Computed properties of KScSiO4 (P63)

This crystal was derived from KAlSiO4 (P63) by replacing Al by Sc.

Method
The geometry is from r2SCAN (VASP, 520 eV cutoff) under symmetry constraints. Single-point runs followed with the hybrid HSE06 (VASP). Values from PBEsol (VASP) and the machine-learned potential SevenNet-l3i5 follow a separate relaxation.

Computing times, on virtual CPUs of a shared Intel Xeon server
Method | k-points | One run
r2SCAN (VASP) | 5×5×3 | not given
r2SCAN (GPAW) | 5×5×3 | 15 min on 6 CPUs
PBEsol (VASP) | 5×5×3 | not given
SCAN (VASP) | 5×5×3 | not given
HSE06 (VASP) | 3×3×2 | not given
SevenNet-l3i5 | n/a | under 1 s on 1 CPU
One run is the wall time to compute the 14-atom cell from scratch, at fixed geometry with those k-points, plus any analysis of its bands, orbitals and charges, which differs between methods.

Properties
Property | Method and value
Band gap (eV) | r2SCAN gives 4.80, HSE06 gives 5.87, PBEsol gives 4.29
Formation energy (eV/atom) | r2SCAN gives −3.121, PBEsol gives −2.942, SevenNet-l3i5 gives −2.883
Volume per atom (Å³) | r2SCAN gives 16.73, PBEsol gives 16.79, SevenNet-l3i5 gives 17.52
Harmonic-mean electron mass (m_e) | r2SCAN gives 0.550, PBEsol gives 0.543
Harmonic-mean hole mass (m_e) | r2SCAN gives 2.75, PBEsol gives 2.70

In r2SCAN the gap is indirect; the valence edge is mainly O p.

Stability
At 0 K, SevenNet-l3i5 finds it unstable against strain.

Structure
data_KScSiO4
_symmetry_space_group_name_H-M 'P63'
_symmetry_Int_Tables_number 173
_cell_length_a 5.39
_cell_length_b 5.39
_cell_length_c 9.311
_cell_angle_alpha 90
_cell_angle_beta 90
_cell_angle_gamma 120
loop_
_atom_site_label
_atom_site_fract_x
_atom_site_fract_y
_atom_site_fract_z
O1 0.0405 0.3849 0.4841
O2 0.3333 0.6667 0.2544
Sc1 0.3333 0.6667 0.0453
Si1 0.3333 0.6667 0.4295
K1 0 0 0.2591